Relaxed structures from a DFT study of Cd on Pb's site in PbZrO3 (Pbam)

They can include metastable forms and reference structures, such as a clean host or a free molecule. Learned potentials proposed many of the starting structures, and made any amorphous part.

A periodic cell (1 Cd, 48 O, 15 Pb and 16 Zr atoms), relaxed in HSE06:
80
Lattice="-5.9157 0 8.2202 5.9157 0 8.2202 0 11.8259 0" pbc="T T T"
O 0.095 2.903 1.742
O -0.236 9.071 1.897
Zr 1.411 4.435 2.049
Zr -1.402 7.385 2.055
O 0.041 5.947 2.227
O 0.143 0.154 2.493
Cd 0.899 1.645 4.107
O -1.456 1.848 4.108
O 1.609 3.8 4.106
Pb -1.852 4.486 4.103
Pb 1.817 7.445 4.109
O -1.656 7.72 4.108
O 1.346 9.991 4.107
Pb -1.088 10.36 4.108
O 0.144 0.154 5.721
O 2.973 5.844 5.738
O -2.918 5.874 5.826
O 0.046 5.95 5.986
Zr 1.554 10.4 6.14
O -2.868 11.749 6.062
O 3.066 11.739 6.054
Zr -1.544 1.468 6.154
Zr 4.378 1.454 6.164
Zr 1.413 4.434 6.164
Zr -1.399 7.383 6.16
Zr -4.355 10.37 6.166
O -0.238 9.071 6.32
O -2.827 3.036 6.448
O -3.18 8.691 6.36
O 2.731 8.705 6.358
O 0.093 2.905 6.468
O 3.101 3.02 6.453
O -1.169 1.109 8.214
O 4.747 1.105 8.222
Pb -4.753 1.573 8.229
Pb 1.164 1.573 8.204
Pb -1.794 4.327 8.193
Pb 4.123 4.327 8.237
O -4.168 4.76 8.231
O 1.745 4.758 8.204
O -1.771 7.126 8.221
O 4.145 7.127 8.212
Pb -4.13 7.478 8.213
Pb 1.786 7.478 8.223
Pb 4.724 10.29 8.182
O -4.739 10.605 8.227
O 1.177 10.609 8.206
Pb -1.19 10.293 8.253
O 0.153 2.855 10.023
O -2.809 3.027 9.984
O 3.094 3.042 9.989
O -3.181 8.709 10.077
O 2.741 8.698 10.068
O -0.207 9.011 10.097
Zr -1.538 1.453 10.271
Zr 4.372 1.468 10.28
Zr 1.404 4.462 10.271
Zr -1.422 7.375 10.285
Zr -4.361 10.4 10.295
Zr 1.56 10.369 10.269
O -0.002 5.925 10.412
O -2.854 11.743 10.379
O 3.043 11.754 10.374
O 0.072 0.031 10.625
O 2.992 5.88 10.607
O -2.949 5.848 10.696
Pb 1.124 1.459 12.322
O -1.326 1.777 12.328
O 1.632 4.107 12.327
Pb -1.828 4.439 12.32
Pb 1.846 7.442 12.335
O -1.645 7.735 12.327
O 1.363 10.02 12.327
Pb -1.109 10.335 12.333
O 0.075 0.032 14.029
O 0.007 5.933 14.243
Zr 1.404 4.461 14.383
Zr -1.422 7.373 14.369
O 0.147 2.859 14.638
O -0.212 9.015 14.552

A periodic cell (1 Cd, 48 O, 15 Pb and 16 Zr atoms, charge -1, net moment 1 μB), relaxed in HSE06:
80
Lattice="-5.9157 0 8.2202 5.9157 0 8.2202 0 11.8259 0" pbc="T T T"
O 0.111 2.901 1.732
O -0.19 9.011 1.874
Zr 1.409 4.441 2.061
Zr -1.396 7.39 2.057
O 0.033 5.941 2.187
O 0.044 0.018 2.381
Cd 1.157 1.472 4.11
O -1.416 1.789 4.111
O 1.625 4.104 4.11
Pb -1.846 4.472 4.103
Pb 1.833 7.414 4.118
O -1.635 7.712 4.111
O 1.351 10.005 4.111
Pb -1.073 10.393 4.113
O 0.047 0.02 5.839
O -2.913 5.873 5.802
O 3.002 5.875 5.798
O 0.043 5.95 6.035
Zr -1.51 1.468 6.143
O 3.094 11.694 6.127
O -2.888 11.775 6.075
Zr 4.359 1.452 6.15
Zr 1.41 4.439 6.159
Zr -1.394 7.388 6.164
Zr -4.348 10.374 6.168
Zr 1.558 10.379 6.158
O -0.195 9.017 6.346
O -2.816 3.041 6.441
O 3.115 3.05 6.441
O -3.17 8.698 6.355
O 2.733 8.685 6.356
O 0.107 2.905 6.489
O -1.171 1.138 8.237
O 4.742 1.138 8.205
Pb -4.757 1.58 8.194
Pb 1.157 1.577 8.245
Pb -1.784 4.326 8.205
Pb 4.134 4.325 8.232
O -4.147 4.776 8.22
O 1.77 4.776 8.221
O -1.768 7.128 8.22
O 4.147 7.128 8.22
Pb -4.127 7.465 8.232
Pb 1.788 7.463 8.213
Pb -1.176 10.335 8.231
Pb 4.74 10.338 8.216
O -4.722 10.589 8.217
O 1.194 10.592 8.223
O 0.153 2.865 10.018
O 3.108 3.049 10.006
O -2.797 3.054 10.001
O -3.176 8.692 10.081
O 2.753 8.705 10.082
O -0.212 9.036 10.112
Zr -1.558 1.451 10.291
Zr 4.407 1.467 10.298
Zr 1.413 4.461 10.274
Zr -1.41 7.381 10.275
Zr -4.357 10.378 10.283
Zr 1.568 10.373 10.274
O -2.827 11.699 10.313
O 0.026 5.944 10.409
O 3.023 11.781 10.366
O 0.076 0.046 10.615
O -2.919 5.878 10.641
O 2.995 5.879 10.64
Pb 1.131 1.449 12.327
O -1.261 1.79 12.331
O 1.636 4.101 12.33
Pb -1.858 4.479 12.325
Pb 1.865 7.419 12.337
O -1.639 7.727 12.331
O 1.355 10.035 12.331
Pb -1.087 10.304 12.334
O 0.079 0.048 14.046
O 0.033 5.95 14.251
Zr 1.414 4.46 14.386
Zr -1.409 7.38 14.387
O -0.218 9.04 14.545
O 0.148 2.869 14.647

A periodic cell (1 Cd, 48 O, 15 Pb and 16 Zr atoms, charge -2), relaxed in HSE06:
80
Lattice="-5.9157 0 8.2202 5.9157 0 8.2202 0 11.8259 0" pbc="T T T"
O 0.096 2.902 1.721
O -0.133 8.938 1.878
Zr -1.486 1.471 2.092
Zr 1.397 4.431 2.056
Zr -1.394 7.396 2.051
O 0.012 5.921 2.158
O -0.07 11.718 2.229
Cd 1.558 1.46 4.112
O -1.502 1.703 4.111
O 1.61 4.273 4.11
Pb -1.867 4.47 4.103
Pb 1.818 7.353 4.117
O -1.635 7.709 4.111
O 1.341 10.04 4.11
Pb -1.048 10.425 4.114
O -2.928 5.874 5.776
O 2.994 5.899 5.817
O -0.065 11.724 5.988
Zr 4.325 1.447 6.12
Zr -1.489 1.47 6.13
O 0.022 5.93 6.065
O -2.927 11.807 6.148
Zr 1.398 4.429 6.164
Zr -1.393 7.395 6.17
Zr -4.356 10.377 6.177
Zr 1.558 10.371 6.167
O 3.145 11.622 6.236
O -0.14 8.946 6.342
O -2.821 3.046 6.445
O 3.126 3.082 6.439
O -3.153 8.714 6.354
O 2.731 8.678 6.365
O 0.093 2.905 6.501
Pb -4.769 1.569 8.132
O 4.728 1.169 8.175
Pb -1.78 4.32 8.203
Pb 4.139 4.319 8.235
O -4.154 4.788 8.213
O 1.765 4.787 8.227
O -1.771 7.121 8.22
O 4.143 7.119 8.22
Pb 1.782 7.473 8.19
Pb -1.199 10.44 8.174
O -4.722 10.559 8.21
O 1.195 10.561 8.23
O -1.184 1.167 8.267
Pb 1.144 1.566 8.306
Pb -4.134 7.474 8.254
Pb 4.715 10.448 8.278
O 0.142 2.877 10.014
O -2.789 3.083 9.999
O 3.102 3.054 10.003
O -3.177 8.684 10.072
O 2.769 8.72 10.085
O -0.21 9.041 10.157
O -2.775 11.627 10.202
Zr -1.592 1.447 10.321
Zr 1.406 4.463 10.272
Zr -1.412 7.399 10.263
Zr -4.358 10.37 10.274
Zr 1.56 10.377 10.265
O 2.986 11.812 10.294
O 0.014 5.941 10.418
O 0.074 0.063 10.594
O -2.924 5.901 10.619
O 2.983 5.878 10.667
Pb 1.155 1.431 12.328
O -1.171 1.814 12.33
O 1.627 4.089 12.33
Pb -1.86 4.529 12.329
Pb 1.879 7.418 12.335
O -1.657 7.715 12.331
O 1.364 10.075 12.331
Pb -1.069 10.255 12.333
O 0.077 0.065 14.066
O 0.016 5.944 14.242
Zr 1.406 4.463 14.387
Zr -1.411 7.399 14.399
O -0.214 9.043 14.5
O 0.139 2.879 14.65

A periodic cell (1 Cd, 48 O, 15 Pb and 16 Zr atoms, charge +1, net moment 1 μB), relaxed in HSE06:
80
Lattice="-5.9157 0 8.2202 5.9157 0 8.2202 0 11.8259 0" pbc="T T T"
O 0.094 2.92 1.711
O -0.231 9.07 1.884
Zr 1.414 4.444 2.048
Zr -1.373 7.39 2.069
O 0.086 5.976 2.233
O 0.107 0.18 2.538
Cd 0.912 1.672 4.105
O -1.447 2.124 4.106
O 1.616 3.809 4.105
Pb -2.012 4.407 4.104
Pb 1.819 7.456 4.106
O -1.645 7.736 4.107
O 1.335 9.985 4.107
Pb -1.113 10.371 4.105
O 0.109 0.181 5.676
O -2.807 5.739 5.765
O 3.003 5.836 5.753
O 0.089 5.977 5.978
O -2.863 11.759 5.996
O 3.042 11.759 6.04
Zr -1.371 7.389 6.144
Zr 1.549 10.409 6.126
Zr -1.538 1.476 6.207
Zr 4.366 1.456 6.153
Zr 1.416 4.444 6.162
Zr -4.349 10.373 6.173
O -3.204 8.645 6.313
O 2.739 8.722 6.335
O -0.231 9.069 6.33
O 0.092 2.923 6.501
O -2.866 2.999 6.492
O 3.084 3.014 6.468
O -1.187 1.104 8.211
O 4.729 1.101 8.223
Pb -4.727 1.583 8.227
Pb 1.189 1.583 8.203
Pb -1.791 4.341 8.19
Pb 4.123 4.342 8.239
O -4.165 4.795 8.218
O 1.75 4.795 8.213
O -1.777 7.141 8.205
O 4.14 7.143 8.227
Pb -4.138 7.498 8.244
Pb 1.777 7.502 8.191
Pb 4.735 10.271 8.159
O -4.724 10.6 8.227
O 1.193 10.601 8.204
Pb -1.179 10.274 8.275
O 3.052 3.001 9.941
O 0.13 2.865 9.996
O -2.827 3.02 9.969
O 2.716 8.65 10.117
O -3.176 8.723 10.098
O -0.206 9.019 10.095
Zr 4.378 1.476 10.225
Zr 1.374 4.438 10.241
Zr -1.55 1.455 10.28
Zr -1.414 7.368 10.278
Zr -4.366 10.409 10.307
Zr 1.567 10.372 10.261
O 0.044 5.95 10.403
O -2.877 11.762 10.393
O 3.052 11.76 10.438
O 0.076 0.026 10.61
O 3.105 5.742 10.667
O -2.918 5.839 10.679
Pb 1.131 1.402 12.324
O -1.325 1.782 12.327
O 1.641 4.054 12.326
Pb -1.83 4.452 12.32
Pb 1.837 7.535 12.332
O -1.613 7.724 12.326
O 1.354 10.002 12.327
Pb -1.121 10.306 12.331
O 0.078 0.028 14.041
O 0.052 5.957 14.251
Zr 1.374 4.436 14.41
Zr -1.414 7.366 14.374
O -0.211 9.023 14.553
O 0.127 2.868 14.659

A periodic cell (1 Cd, 48 O, 15 Pb and 16 Zr atoms, charge +2), relaxed in HSE06:
80
Lattice="-5.9157 0 8.2202 5.9157 0 8.2202 0 11.8259 0" pbc="T T T"
O 0.052 2.982 1.646
O -0.257 9.085 1.883
Zr 1.421 4.432 2.053
Zr -1.362 7.367 2.083
O 0.21 6.083 2.175
O 0.138 0.246 2.556
Pb 1.814 7.455 3.96
Pb -1.149 10.377 4.018
O -1.4 2.391 4.073
O 1.639 3.811 4.089
O -1.671 7.791 4.085
O 1.335 9.996 4.091
Cd 0.957 1.658 4.189
Pb -2.007 4.453 4.461
O -0.032 0.124 5.643
O -0.358 5.547 5.624
O -3.042 5.918 5.739
O 2.823 5.928 5.762
O -2.989 0.075 5.974
O 2.872 0.075 6.019
Zr -1.472 7.439 6.114
Zr 1.52 10.396 6.109
Zr 4.33 1.446 6.162
Zr -1.512 1.468 6.231
Zr 1.396 4.416 6.163
Zr 4.432 7.41 6.157
Zr -4.376 10.396 6.172
O -2.683 3.229 6.317
O -3.129 8.733 6.345
O -0.157 8.946 6.335
O 3.128 3.11 6.403
O 2.808 8.832 6.386
O 0.22 2.787 6.471
Pb 4.728 10.264 8.15
O 4.716 1.131 8.232
O -1.244 1.173 8.206
Pb -4.759 1.569 8.246
Pb 4.122 4.384 8.239
O -4.152 4.754 8.212
O 1.694 4.823 8.208
O -1.732 7.107 8.195
Pb 1.74 7.551 8.205
O -4.735 10.644 8.236
O 1.182 10.596 8.206
Pb 1.235 1.572 8.266
Pb -1.774 4.364 8.273
O 4.077 7.1 8.264
Pb -4.145 7.491 8.267
Pb -1.177 10.258 8.303
O 2.968 2.934 9.827
O 0.105 2.918 10.031
O -2.851 3.009 9.976
O 2.661 8.609 10.123
O -3.195 8.71 10.093
O -0.24 9.056 10.117
Zr 4.386 1.545 10.237
Zr -1.543 1.474 10.295
Zr 1.43 4.4 10.287
Zr -1.372 7.33 10.276
Zr -4.361 10.436 10.305
Zr 1.581 10.419 10.268
O 0.183 6.031 10.416
O -2.823 11.719 10.388
O 3.104 11.759 10.467
O 0.082 0.047 10.576
O -2.863 5.828 10.629
O 3.326 5.553 10.866
Pb -1.131 10.313 12.24
O -1.344 1.793 12.339
Pb 1.767 7.553 12.274
O -1.614 7.717 12.322
O 1.348 10.026 12.327
Pb 1.127 1.457 12.434
O 1.644 4.038 12.364
Pb -1.858 4.418 12.406
O -0.022 11.805 14.066
O -0.142 5.861 14.285
Zr 1.293 4.488 14.437
O 0.183 2.802 14.61
O -0.155 8.95 14.611

A periodic cell (1 Cd, 48 O, 15 Pb and 16 Zr atoms), relaxed in DD-RSH-CAM:
80
Lattice="-5.9157 0 8.2202 5.9157 0 8.2202 0 11.8259 0" pbc="T T T"
O 0.145 2.869 1.817
O -0.245 9.051 1.919
Zr 1.409 4.459 2.052
Zr -1.404 7.349 2.058
O 0.033 5.935 2.193
O 0.116 0.122 2.475
Cd 0.861 1.689 4.106
O -1.44 1.839 4.108
O 1.644 3.859 4.106
Pb -1.893 4.419 4.101
Pb 1.848 7.513 4.11
O -1.663 7.697 4.108
O 1.33 9.993 4.107
Pb -1.076 10.283 4.108
O 0.117 0.122 5.739
O 2.975 5.851 5.783
O -2.921 5.877 5.876
O 0.037 5.937 6.019
Zr -1.543 1.446 6.149
Zr 1.553 10.429 6.134
O -2.889 11.769 6.071
O 3.029 11.774 6.053
Zr 4.379 1.434 6.168
Zr 1.412 4.457 6.161
Zr -1.401 7.346 6.156
Zr -4.352 10.405 6.16
O -3.193 8.704 6.32
O 2.723 8.718 6.317
O -0.247 9.051 6.295
O 0.145 2.87 6.395
O 3.137 3.035 6.411
O -2.79 3.051 6.407
O -1.176 1.224 8.212
O 4.74 1.22 8.224
Pb -4.785 1.655 8.23
Pb 1.131 1.656 8.204
Pb -1.839 4.257 8.191
Pb 4.076 4.258 8.241
O -4.178 4.641 8.232
O 1.735 4.638 8.203
O -1.762 7.249 8.223
O 4.155 7.251 8.21
Pb -4.099 7.579 8.214
Pb 1.817 7.58 8.221
Pb 4.774 10.187 8.183
O -4.723 10.488 8.228
O 1.192 10.491 8.204
Pb -1.141 10.19 8.251
O -2.773 3.041 10.029
O 3.13 3.054 10.03
O 0.188 2.845 10.074
O -3.19 8.72 10.117
O 2.728 8.71 10.107
O -0.223 9.007 10.125
Zr -1.538 1.432 10.266
Zr 4.373 1.444 10.286
Zr 1.401 4.489 10.269
Zr -1.42 7.345 10.288
Zr -4.363 10.428 10.301
Zr 1.563 10.403 10.275
O 0.003 5.929 10.391
O -2.89 11.776 10.381
O 3.023 11.772 10.365
O 0.057 0.02 10.577
O 2.993 5.878 10.556
O -2.944 5.853 10.652
Pb 1.077 1.519 12.319
O -1.297 1.759 12.328
O 1.659 4.132 12.327
Pb -1.888 4.38 12.319
Pb 1.869 7.517 12.337
O -1.653 7.721 12.327
O 1.34 10.027 12.327
Pb -1.081 10.258 12.335
O 0.058 0.019 14.076
O 0.011 5.934 14.264
Zr 1.402 4.486 14.385
Zr -1.42 7.341 14.366
O -0.227 9.009 14.523
O 0.184 2.847 14.589

A periodic cell (1 Cd, 48 O, 15 Pb and 16 Zr atoms, charge -1, net moment 1 μB), relaxed in DD-RSH-CAM:
80
Lattice="-5.9157 0 8.2202 5.9157 0 8.2202 0 11.8259 0" pbc="T T T"
O 0.145 2.886 1.783
O -0.207 9.005 1.911
Zr 1.403 4.466 2.056
Zr -1.395 7.361 2.057
O 0.031 5.94 2.161
O 0.026 11.819 2.31
Cd 1.106 1.546 4.11
O -1.363 1.762 4.111
O 1.65 4.146 4.109
Pb -1.887 4.396 4.099
Pb 1.865 7.487 4.12
O -1.646 7.691 4.111
O 1.333 10.02 4.11
Pb -1.048 10.311 4.116
O -2.918 5.879 5.844
O 3 5.878 5.843
O 0.029 11.821 5.909
Zr -1.511 1.443 6.142
O 0.039 5.945 6.061
O 3.068 11.719 6.141
O -2.901 11.788 6.08
Zr 4.354 1.432 6.155
Zr 1.405 4.463 6.163
Zr -1.393 7.359 6.164
Zr -4.344 10.404 6.162
Zr 1.561 10.408 6.155
O -3.181 8.707 6.309
O 2.721 8.695 6.315
O -0.211 9.008 6.307
O 0.143 2.888 6.438
O -2.778 3.056 6.388
O 3.141 3.062 6.391
O -1.19 1.261 8.237
O 4.725 1.262 8.205
Pb -4.795 1.663 8.191
Pb 1.116 1.661 8.249
Pb -1.82 4.241 8.204
Pb 4.098 4.242 8.235
O -4.154 4.656 8.217
O 1.762 4.656 8.223
O -1.759 7.247 8.221
O 4.156 7.246 8.219
Pb -4.091 7.575 8.23
Pb 1.825 7.573 8.214
Pb -1.126 10.232 8.227
Pb 4.79 10.233 8.219
O -4.702 10.452 8.215
O 1.215 10.454 8.224
O 0.185 2.857 10.072
O -2.77 3.065 10.053
O 3.143 3.062 10.058
O -3.189 8.7 10.121
O 2.741 8.713 10.127
O -0.23 9.031 10.148
Zr -1.563 1.429 10.284
Zr 4.406 1.442 10.299
Zr 1.41 4.486 10.274
Zr -1.409 7.354 10.276
Zr -4.355 10.406 10.286
Zr 1.572 10.402 10.279
O -2.852 11.722 10.299
O 0.027 5.945 10.389
O 3.011 11.792 10.361
O 0.069 0.042 10.559
O -2.918 5.88 10.595
O 2.994 5.882 10.597
Pb 1.087 1.514 12.325
O -1.251 1.753 12.33
O 1.665 4.128 12.33
Pb -1.904 4.413 12.324
Pb 1.893 7.498 12.338
O -1.651 7.708 12.331
O 1.334 10.056 12.331
Pb -1.068 10.22 12.336
O 0.069 0.042 14.101
O 0.034 5.949 14.272
Zr 1.412 4.483 14.385
Zr -1.407 7.351 14.387
O -0.234 9.033 14.508
O 0.182 2.859 14.595

A periodic cell (1 Cd, 48 O, 15 Pb and 16 Zr atoms, charge -2), relaxed in DD-RSH-CAM:
80
Lattice="-5.9157 0 8.2202 5.9157 0 8.2202 0 11.8259 0" pbc="T T T"
O -0.014 11.794 1.73
O 0.077 2.939 1.922
Zr 1.392 4.428 2.042
Zr -1.395 7.328 2.024
Zr -1.466 1.425 2.093
O 0.046 5.95 2.103
O -0.192 8.982 2.111
O -1.443 1.58 4.111
Cd 1.486 1.571 4.11
Pb -1.852 4.27 4.095
O 1.627 4.34 4.11
Pb 1.843 7.326 4.11
O -1.63 7.67 4.112
Pb -1.102 9.966 4.109
O 1.29 10.215 4.111
O -2.947 5.924 5.816
O 2.993 5.937 5.829
Zr -1.471 1.425 6.127
Zr 4.282 1.423 6.104
O 0.049 5.949 6.125
O -0.194 8.982 6.113
O -2.76 3.091 6.249
O 3.172 3.123 6.234
Zr 1.394 4.426 6.177
Zr -1.389 7.327 6.199
O -3.148 8.749 6.192
Zr -4.34 10.405 6.151
Zr 1.539 10.406 6.151
O -2.967 0.028 6.285
O 0.077 2.937 6.305
O 2.734 8.719 6.269
O 3.08 11.68 6.37
O -0.017 11.796 6.49
Pb -4.849 1.536 8.039
Pb 4.803 10.403 8.14
O 4.567 1.709 8.169
Pb -1.765 4.058 8.176
O -4.168 4.503 8.206
O 1.748 4.501 8.236
O -1.718 7.365 8.223
O 4.204 7.362 8.218
Pb 1.812 7.742 8.191
O -4.611 10.071 8.209
O 1.305 10.075 8.231
O -1.35 1.712 8.273
Pb 4.15 4.06 8.261
Pb -4.105 7.734 8.253
Pb -1.11 10.404 8.31
Pb 1.059 1.536 8.395
O 0.016 0.026 9.938
O -2.835 11.679 10.068
O 2.953 0.029 10.16
O -2.743 3.125 10.213
O 3.161 3.094 10.199
Zr 1.429 4.512 10.249
O -3.182 8.717 10.172
O 2.774 8.754 10.237
Zr -1.634 1.423 10.336
O 0.231 2.825 10.281
Zr -1.413 7.34 10.259
O -0.224 9.037 10.322
Zr -4.376 10.403 10.291
Zr 1.581 10.406 10.289
O 0.022 5.938 10.382
O -2.922 5.937 10.613
O 2.973 5.919 10.624
O -1.094 1.433 12.33
Pb 1.184 1.802 12.321
O 1.669 4.143 12.33
Pb -1.933 4.452 12.327
O -1.656 7.7 12.33
Pb -1.129 10.008 12.328
O 1.245 10.39 12.329
Pb 1.912 7.369 12.355
O 0.025 5.939 14.273
O -0.222 9.034 14.332
O 0.23 2.823 14.383
Zr 1.429 4.506 14.412
Zr -1.413 7.339 14.403
O 0.017 0.025 14.725

A periodic cell (1 Cd, 48 O, 15 Pb and 16 Zr atoms, charge +1, net moment 1 μB), relaxed in DD-RSH-CAM:
80
Lattice="-5.9157 0 8.2202 5.9157 0 8.2202 0 11.8259 0" pbc="T T T"
O 0.131 2.9 1.767
O -0.242 9.06 1.912
Zr 1.413 4.47 2.045
Zr -1.375 7.369 2.073
O 0.08 5.976 2.197
O 0.096 0.166 2.522
Cd 0.87 1.718 4.104
O -1.449 2.095 4.107
O 1.639 3.868 4.106
Pb -2.04 4.373 4.103
Pb 1.857 7.524 4.107
O -1.647 7.724 4.107
O 1.324 9.997 4.106
Pb -1.088 10.309 4.105
O 0.097 0.166 5.692
O -2.809 5.741 5.778
O 3.006 5.843 5.794
O 0.083 5.977 6.015
O -2.872 11.768 6.02
Zr -1.373 7.367 6.14
Zr 1.547 10.436 6.121
O 3.022 11.776 6.055
Zr 4.368 1.433 6.159
Zr -1.541 1.454 6.208
Zr 1.414 4.47 6.166
Zr -4.345 10.403 6.168
O -3.216 8.657 6.282
O 2.727 8.732 6.3
O -0.242 9.059 6.302
O 0.129 2.903 6.446
O 3.119 3.023 6.426
O -2.838 3.007 6.462
O -1.192 1.203 8.209
O 4.725 1.2 8.225
Pb -4.763 1.655 8.227
Pb 1.152 1.655 8.204
Pb -1.833 4.273 8.194
Pb 4.081 4.274 8.237
O -4.169 4.691 8.219
O 1.745 4.691 8.214
O -1.772 7.249 8.207
O 4.145 7.252 8.225
Pb -4.111 7.596 8.25
Pb 1.804 7.601 8.183
Pb 4.767 10.177 8.153
O -4.714 10.486 8.229
O 1.203 10.488 8.202
Pb -1.146 10.18 8.28
O 0.159 2.858 10.035
O -2.793 3.028 10.012
O 3.081 3.01 9.973
O -3.188 8.733 10.131
O 2.704 8.662 10.146
O -0.223 9.012 10.125
Zr 4.374 1.454 10.224
Zr 1.374 4.454 10.244
Zr -1.548 1.431 10.274
Zr -1.409 7.335 10.281
Zr -4.368 10.435 10.311
Zr 1.57 10.402 10.266
O 0.041 5.944 10.381
O -2.897 11.778 10.377
O 3.041 11.769 10.414
O 0.07 0.021 10.569
O -2.914 5.845 10.64
O 3.104 5.744 10.653
Pb 1.089 1.452 12.324
O -1.296 1.756 12.327
O 1.651 4.063 12.326
Pb -1.885 4.39 12.318
Pb 1.861 7.591 12.332
O -1.624 7.711 12.326
O 1.341 10.018 12.326
Pb -1.089 10.229 12.333
O 0.071 0.02 14.082
O 0.048 5.949 14.272
Zr 1.374 4.453 14.407
Zr -1.409 7.332 14.371
O -0.227 9.015 14.521
O 0.156 2.86 14.621

A periodic cell (1 Cd, 48 O, 15 Pb and 16 Zr atoms, charge +2), relaxed in DD-RSH-CAM:
80
Lattice="-5.9157 0 8.2202 5.9157 0 8.2202 0 11.8259 0" pbc="T T T"
O 0.092 2.955 1.692
O -0.261 9.063 1.906
Zr 1.416 4.458 2.042
Zr -1.357 7.349 2.088
O 0.183 6.061 2.168
O 0.106 0.227 2.55
Pb 1.839 7.51 3.946
Pb -1.118 10.336 4.025
O -1.411 2.403 4.065
O 1.645 3.862 4.077
O -1.683 7.777 4.091
O 1.318 10.011 4.095
Cd 0.89 1.705 4.183
Pb -2.019 4.446 4.474
O -0.379 5.544 5.622
O -0.023 0.112 5.664
O -3.029 5.897 5.75
O 2.837 5.91 5.801
O 2.889 0.05 6.045
O -2.972 0.07 5.993
Zr 1.369 4.442 6.144
Zr -1.475 7.431 6.111
Zr 1.523 10.405 6.112
Zr 4.333 1.415 6.164
Zr -1.506 1.459 6.219
Zr 4.427 7.377 6.154
Zr -4.363 10.429 6.171
O -2.662 3.232 6.29
O -3.148 8.722 6.308
O -0.182 8.952 6.317
O 0.244 2.772 6.405
O 3.139 3.099 6.369
O 2.783 8.81 6.356
Pb 4.771 10.192 8.134
O 4.718 1.215 8.226
O -1.25 1.296 8.195
Pb -4.796 1.646 8.241
Pb 4.066 4.328 8.199
O -4.148 4.651 8.201
O 1.687 4.737 8.194
O -1.725 7.212 8.201
Pb 1.78 7.635 8.21
O -4.718 10.534 8.236
O 1.205 10.49 8.213
Pb 1.2 1.633 8.266
Pb -1.813 4.301 8.293
O 4.09 7.183 8.266
Pb -4.105 7.589 8.286
Pb -1.124 10.171 8.323
O 2.988 2.958 9.833
O -2.802 3.038 10.032
O 0.15 2.894 10.072
O 2.664 8.633 10.15
O -3.204 8.736 10.13
Zr 4.376 1.545 10.238
O -0.245 9.031 10.15
Zr -1.539 1.447 10.29
Zr 1.439 4.402 10.29
Zr -1.357 7.287 10.28
Zr 1.593 10.449 10.276
Zr -4.37 10.469 10.308
O 0.169 5.993 10.397
O -2.864 11.761 10.383
O 3.082 11.786 10.446
O 0.057 0.017 10.515
O -2.876 5.85 10.578
O 3.322 5.551 10.909
Pb -1.103 10.236 12.232
O -1.316 1.769 12.338
Pb 1.797 7.606 12.289
O -1.64 7.7 12.318
O 1.328 10.05 12.328
O 1.66 4.04 12.369
Pb -1.907 4.343 12.405
Pb 1.094 1.522 12.454
O 0 11.816 14.114
O -0.129 5.874 14.298
Zr 1.285 4.513 14.431
O 0.204 2.808 14.576
O -0.193 8.957 14.574

A periodic cell (48 O, 16 Pb and 16 Zr atoms), relaxed in DD-RSH-CAM:
80
Lattice="-5.9157 0 8.2202 5.9157 0 8.2202 0 11.8259 0" pbc="T T T"
O -0.009 11.817 1.793
Zr 1.403 4.481 2.031
Zr -1.411 7.337 2.035
O 0.187 2.846 2.132
O -0.012 5.899 2.133
O -0.185 8.957 2.135
O -1.271 1.512 4.111
Pb 1.122 1.831 4.11
O 1.663 4.162 4.111
Pb -1.862 4.351 4.092
Pb 1.854 7.457 4.112
O -1.672 7.654 4.111
Pb -1.124 9.979 4.111
O 1.263 10.321 4.111
O -2.973 5.909 5.825
O 2.961 5.911 5.825
Zr 4.345 1.429 6.139
O 0.187 2.846 6.092
O -0.006 5.903 6.092
O -0.188 8.96 6.087
Zr -4.352 10.381 6.137
O -3.008 0.032 6.245
Zr -1.525 1.398 6.153
O -2.743 3.088 6.226
O 3.166 3.079 6.201
Zr 1.403 4.479 6.189
Zr -1.41 7.333 6.186
O -3.174 8.731 6.208
O 2.738 8.725 6.224
Zr 1.516 10.412 6.15
O 2.994 11.784 6.244
O -0.009 11.819 6.432
Pb -4.821 1.503 8.088
Pb 4.82 10.316 8.082
O -1.303 1.739 8.224
O 4.611 1.738 8.218
Pb -1.81 4.073 8.19
Pb 4.107 4.072 8.247
O -4.192 4.442 8.219
O 1.725 4.44 8.223
O -1.732 7.371 8.222
O 4.185 7.37 8.219
Pb -4.113 7.738 8.248
Pb 1.802 7.739 8.194
O -4.617 10.076 8.219
O 1.3 10.076 8.222
Pb 1.093 1.498 8.346
Pb -1.095 10.316 8.356
O -0.004 11.819 9.918
O 2.905 0.034 10.2
O -2.748 3.081 10.241
O 3.18 3.093 10.225
O -3.176 8.726 10.217
O 2.745 8.732 10.231
O -2.924 11.787 10.197
Zr -1.571 1.428 10.301
Zr 4.392 1.394 10.287
O 0.246 2.781 10.282
Zr 1.42 4.495 10.256
Zr -1.425 7.317 10.257
O -0.252 9.027 10.28
Zr -4.399 10.412 10.291
Zr 1.563 10.38 10.304
O -0.005 5.901 10.364
O -2.957 5.913 10.617
O 2.944 5.905 10.62
O -1.221 1.472 12.331
Pb 1.167 1.804 12.328
O 1.637 4.13 12.33
Pb -1.894 4.433 12.329
Pb 1.891 7.369 12.337
O -1.646 7.677 12.331
Pb -1.169 10.002 12.331
O 1.213 10.341 12.331
O -0.002 5.902 14.295
O 0.244 2.782 14.383
Zr 1.424 4.493 14.403
Zr -1.425 7.314 14.405
O -0.254 9.028 14.38
O -0.004 11.819 14.743
